Relaxed structures: Al4As3P

The amount of Sn in Al4As3P was varied, by putting it in place of one As atom in cells of 32 and 16 atoms. In each cell the atoms and the lattice relaxed.

Sn substituting for As in Al4As3P (P-43m), 8.33% Sn, relaxed in PBEsol:
{"group": "I-42m", "cell": {"a": 11.322, "c": 11.283}, "sites": [["Al", "8i", 0.1252, 0.1252, 0.3763], ["Al", "8i", 0.135, 0.135, 0.8727], ["Al", "16j", 0.1263, 0.373, 0.1216], ["As", "2b", 0, 0, 0.5], ["As", "4c", 0, 0.5, 0], ["As", "16j", 0.0001, 0.2521, 0.2513], ["P", "8i", 0.2461, 0.2461, 0.5004], ["Sn", "2a", 0, 0, 0]]}

Sn substituting for As in Al4As3P (P-43m), 16.7% Sn, relaxed in PBEsol:
{"group": "I-4m2", "cell": {"a": 8.1, "c": 11.218}, "sites": [["Al", "8i", 0, 0.2519, 0.8761], ["Al", "8i", 0, 0.2679, 0.3753], ["As", "2a", 0, 0, 0], ["As", "8h", 0.2493, 0.2507, 0.25], ["P", "4f", 0, 0.5, 0.504], ["Sn", "2b", 0, 0, 0.5]]}
